Hexagonal Zr3NiAgCuAl3 from first principles

This crystal was built from Zr3NiAuCuAl3 (P-6) by replacing Au by Ag.

Our DFT code relaxed the cell in r2SCAN, with our DFT code's soft PAW datasets, plane waves to 500 eV, Gaussian smearing of 0.1 eV. That geometry also served for the hybrid HSE06 (our DFT code). A copy was also relaxed with PBEsol (our DFT code) and the machine-learned potential PET-OMat-S.

Computing times, on virtual CPUs of a shared AMD EPYC server
Method | k-points | One run
r2SCAN (our DFT code) | 6×6×8 | 69 s on 1 CPU
PBEsol (our DFT code) | 6×6×8 | 48 s on 1 CPU
SCAN (VASP) | 6×6×8 | not given
HSE06 (our DFT code) | 6×6×8 | 71 s on 6 CPUs
sX-LDA (VASP) | 6×6×8 | not given
PET-OMat-S | n/a | under 1 s on 1 CPU
One run is the wall time to compute the 9-atom cell from scratch, at fixed geometry with those k-points, plus any analysis of its bands, orbitals and charges, which differs between methods. sX-LDA (VASP) takes its exact exchange from every second k-point along each axis.

The properties listed below are for a state with no moment on Ni. HSE06 tends to make a metal's bands too wide and its moments too large, so a GGA is often nearer to measurement. The density of states is a broadened average over interpolated bands, and can be 20% or more from the value at the Fermi level itself.

Property | r2SCAN | HSE06 | PBEsol | PET-OMat-S
Formation energy (eV/atom) | −0.500 | n/a | −0.484 | −0.447
Volume per atom (Å³) | 17.00 | n/a | 16.68 | 17.24
Bulk modulus (GPa) | n/a | n/a | 134 | 116
Density of states at E_F (states/eV per atom) | 0.47 | 0.33 | 0.54 | n/a
Shear modulus (GPa) | n/a | n/a | 66 | 48
Debye temperature from elasticity (K) | n/a | n/a | 415 | 356
Highest phonon at Γ (cm⁻¹) | n/a | n/a | 346 | 316

It has no band gap in r2SCAN. It has none in HSE06 or sX-LDA either. The force field EAM disagrees on the shear modulus, giving 17 GPa.

At 0 K, r2SCAN finds no imaginary vibration in a supercell of 108 atoms.

The crystal is hexagonal (P-6). Its primitive cell in extended XYZ format, in Å:
9
Lattice="6.6302 0 0 -3.3151 5.7419 0 0 0 4.0194" pbc="T T T"
Al -1.732 5.709 2.01
Al -0.763 1.388 2.01
Al 2.495 4.387 2.01
Ni 0 0 0
Cu 0 3.828 2.01
Zr 0.653 5.665 0
Zr -1.917 3.475 0
Zr 1.264 2.344 0
Ag 3.315 1.914 2.01